Relaxed structures: PtMoSe4

In PtMoSe4, every Pt atom was replaced by Pd or Sn. Each began in the structure of PtMoSe4, and the atoms and the lattice relaxed within its symmetry.

PtMoSe4 (P2/m), unstable to distortion according to a learned potential, relaxed in r2SCAN+rVV10 (VASP):
{"group": "P2/m", "cell": {"a": 5.58, "b": 3.55, "c": 6.506, "beta": 91.04}, "sites": [["Mo", "1f", 0, 0.5, 0.5], ["Pt", "1a", 0, 0, 0], ["Se", "2m", 0.2577, 0, 0.3284], ["Se", "2n", 0.2471, 0.5, 0.8303]]}

PdMoSe4 (P2/m), unstable to distortion according to a learned potential, relaxed in rev-vdW-DF2 (VASP):
{"group": "P2/m", "cell": {"a": 5.499, "b": 3.494, "c": 6.519, "beta": 91.97}, "sites": [["Mo", "1f", 0, 0.5, 0.5], ["Pd", "1a", 0, 0, 0], ["Se", "2m", 0.2701, 0, 0.3342], ["Se", "2n", 0.2583, 0.5, 0.8265]]}

SnMoSe4 (P2/m), unstable to distortion according to a learned potential, relaxed in r2SCAN+rVV10 (VASP):
{"group": "P2/m", "cell": {"a": 5.853, "b": 3.594, "c": 6.788, "beta": 92.08}, "sites": [["Mo", "1f", 0, 0.5, 0.5], ["Se", "2m", 0.2552, 0, 0.3478], ["Se", "2n", 0.2612, 0.5, 0.8019], ["Sn", "1a", 0, 0, 0]]}

PdMoSe4 (P2/m), held on the lattice of PtMoSe4, relaxed in r2SCAN+rVV10 (VASP):
{"group": "P2/m", "cell": {"a": 5.581, "b": 3.549, "c": 6.507, "beta": 91.05}, "sites": [["Mo", "1f", 0, 0.5, 0.5], ["Pd", "1a", 0, 0, 0], ["Se", "2m", 0.2602, 0, 0.3302], ["Se", "2n", 0.2492, 0.5, 0.8257]]}

PdMoSe4 (P2/m), held on the lattice of PtMoSe4, relaxed in rev-vdW-DF2 (VASP):
{"group": "P2/m", "cell": {"a": 5.467, "b": 3.543, "c": 6.567, "beta": 91.21}, "sites": [["Mo", "1f", 0, 0.5, 0.5], ["Pd", "1a", 0, 0, 0], ["Se", "2m", 0.2683, 0, 0.3321], ["Se", "2n", 0.2555, 0.5, 0.8249]]}
